CoMg2 (P-3m1)

This crystal was derived from CoAl2 (P-3m1; itself made from Al by substitution) by replacing Al by Mg.

We optimised the atoms and lattice with plane-wave PBE in VASP, keeping the symmetry. We then ran r2SCAN (VASP) and LDA (Quantum ESPRESSO) on the result. For comparison we relaxed it with the machine-learned potential PET-OMat-S.

Computing times, on virtual CPUs of a shared server
Method | k-points | One run
PBE (VASP) | 17×17×7 | not given
LDA (Quantum ESPRESSO) | 17×17×7 | 3.9 min on 2 CPUs
r2SCAN (VASP) | 17×17×7 | not given
PET-OMat-S | n/a | under 1 s on 1 CPU
One run is the wall time to compute the 3-atom cell from scratch, at fixed geometry with those k-points, plus any analysis of its bands, orbitals and charges, which differs between methods.

A machine-learned potential finds that this structure, once disturbed, distorts and gains at least 158 meV per atom. The density of states is a broadened average over interpolated bands, and can be 20% or more from the value at the Fermi level itself. The Fermi velocity is from interpolated bands, which at times puts it 10 to 20% too low. Bulk CoMg2 was computed with parallel spins. At its relaxed geometry under PBE, the lower of two antiparallel starts ends within 15 meV per magnetic atom, so the true order is left open.

The crystal is trigonal (P-3m1). Its primitive cell in fractional coordinates:
a, b, c = 2.951, 2.951, 6.829 Å; α, β, γ = 90°, 90°, 120°
Mg 0.6667 0.3333 0.7021
Mg 0.3333 0.6667 0.2979
Co 0 0 0

Property | PBE | PET-OMat-S | r2SCAN | LDA
Formation energy (eV/atom) | 0.233 | 0.243 | n/a | n/a
Spin moment per atom (μB) | 0.41 | n/a | 0.46 | 0.39
Volume per atom (Å³) | 17.16 | 17.08 | n/a | n/a
Bulk modulus (GPa) | n/a | 55 | n/a | n/a
Density of states at E_F (states/eV per atom) | 0.57 | n/a | 0.37 | 1.01
Mean Fermi velocity (10⁵ m/s) | 4.1 | n/a | 5.9 | 2.8

It has no band gap in PBE, and the states at the Fermi level are mainly Co d.

At 0 K, PET-OMat-S finds it unstable, with imaginary vibration in a supercell of 12 atoms (down to 98i cm⁻¹). In PBE it is unstable against its elements.